Relaxed structures: EuCd2

In EuCd2, every Cd atom was replaced by Mg, In or Hg. Each began in the structure of EuCd2, and the atoms and the lattice relaxed within its symmetry.

EuCd2 (Imma), spin-polarized, relaxed in PBEsol:
{"group": "Imma", "cell": {"a": 5.024, "b": 6.85, "c": 8.697}, "sites": [["Cd", "8h", 0, 0.0016, 0.6667], ["Eu", "4e", 0, 0.25, 0.0012]]}

EuMg2 (P6/mmm), spin-polarized, relaxed in PBEsol:
{"group": "P6/mmm", "cell": {"a": 5.342, "c": 3.306}, "sites": [["Eu", "1b", 0, 0, 0.5], ["Mg", "2c", "1/3", "2/3", 0]]}

EuIn2 (Imma), spin-polarized, relaxed in r2SCAN:
{"group": "Imma", "cell": {"a": 4.988, "b": 7.871, "c": 8.618}, "sites": [["Eu", "4e", 0, 0.25, 0.9613], ["In", "8h", 0, 0.0517, 0.3376]]}

EuHg2 (P6/mmm), spin-polarized, relaxed in PBEsol:
{"group": "P6/mmm", "cell": {"a": 4.968, "c": 3.49}, "sites": [["Eu", "1b", 0, 0, 0.5], ["Hg", "2c", "1/3", "2/3", 0]]}

EuIn2 (Imma), held on the lattice of EuCd2, spin-polarized, relaxed in PBEsol:
{"group": "Imma", "cell": {"a": 5.024, "b": 6.85, "c": 8.697}, "sites": [["Eu", "4e", 0, 0.25, 0.0009], ["In", "8h", 0, 0.0018, 0.6666]]}
